Crystal record: Co3Ni3Cu (R3m)

The starting structure is that of Co (Fm-3m), with 1/7 of the Co replaced by Cu and 3/7 of the Co replaced by Ni in one ordered arrangement.

PBEsol: plane-wave DFT, gave the structure
SevenNet-0: machine-learned potential, relaxed for itself
r2SCAN: meta-GGA DFT, relaxed for itself

Computing times, on virtual CPUs of a shared AMD EPYC server
Method | k-points | One run
PBEsol | 17×17×17 | 2.7 min on 8 CPUs
r2SCAN | 17×17×17 | 70 s on 16 CPUs
SevenNet-0 | n/a | under 1 s on 1 CPU
One run is the wall time to compute the 7-atom cell from scratch, at fixed geometry with those k-points, plus any analysis of its bands, orbitals and charges, which differs between methods.

The density of states is a broadened average over interpolated bands, and can be 20% or more from the value at the Fermi level itself. Bulk Co3Ni3Cu was computed with parallel spins. At its relaxed geometry under PBEsol, one antiparallel start ends within 15 meV per magnetic atom, so the true order is left open.

The crystal is trigonal, R3m (No. 160, hexagonal axes), with a = 2.455 Å, c = 42.320 Å. Its sites are Co 3a (0, 0, 0.0000), 3a (0, 0, 0.7126), 3a (0, 0, 0.5714); Ni 3a (0, 0, 0.1438), 3a (0, 0, 0.8579), 3a (0, 0, 0.2855); Cu 3a (0, 0, 0.4287).

Method | Formation energy (eV/atom) | Bulk modulus (GPa) | Density of states within 0.4 eV of E_F (states/eV per atom)
PBEsol | 0.019 | n/a | 1.10
SevenNet-0 | 0.043 | 182 | n/a
r2SCAN | 0.020 | n/a | 0.91

At 0 K, SevenNet-0 finds no imaginary vibration at the zone centre.